Relaxed structures: Y3Sc2InN6

In Y3Sc2InN6, one Sc atom in 6 (site 1 of 2) was replaced by Zr or Hf. All runs used one cell of 36 atoms, in which the atoms and the lattice relaxed.

Zr substituting for Sc (site 1 of 2) in Y3Sc2InN6 (P3m1), 1 in 6, relaxed in PBEsol (Quantum ESPRESSO):
{"group": "P31m", "cell": {"a": 5.768, "c": 16.182}, "sites": [["In", "3c", 0, 0.6656, 0.3403], ["N", "1a", 0, 0, 0.2615], ["N", "1a", 0, 0, 0.7351], ["N", "2b", "1/3", "2/3", 0.2618], ["N", "2b", "1/3", "2/3", 0.7339], ["N", "3c", 0, 0.3316, 0.4272], ["N", "3c", 0, 0.3321, 0.9117], ["N", "3c", 0, 0.6669, 0.0889], ["N", "3c", 0, 0.6734, 0.5774], ["Sc", "2b", "1/3", "2/3", 0.5011], ["Sc", "3c", 0, 0.335, 0.66], ["Y", "1a", 0, 0, 0.9986], ["Y", "2b", "1/3", "2/3", 0.9985], ["Y", "3c", 0, 0.3334, 0.1741], ["Y", "3c", 0, 0.6666, 0.8242], ["Zr", "1a", 0, 0, 0.503]]}

Hf substituting for Sc (site 1 of 2) in Y3Sc2InN6 (P3m1), 1 in 6, relaxed in PBEsol (Quantum ESPRESSO):
{"group": "P31m", "cell": {"a": 5.764, "c": 16.184}, "sites": [["Hf", "1a", 0, 0, 0.4969], ["In", "3c", 0, 0.3341, 0.6597], ["N", "1a", 0, 0, 0.2651], ["N", "1a", 0, 0, 0.7387], ["N", "2b", "1/3", "2/3", 0.2664], ["N", "2b", "1/3", "2/3", 0.7378], ["N", "3c", 0, 0.3251, 0.4229], ["N", "3c", 0, 0.333, 0.911], ["N", "3c", 0, 0.6679, 0.0883], ["N", "3c", 0, 0.6711, 0.5724], ["Sc", "2b", "1/3", "2/3", 0.4989], ["Sc", "3c", 0, 0.6651, 0.3401], ["Y", "1a", 0, 0, 0.0014], ["Y", "2b", "1/3", "2/3", 0.0015], ["Y", "3c", 0, 0.3334, 0.1758], ["Y", "3c", 0, 0.6667, 0.826]]}
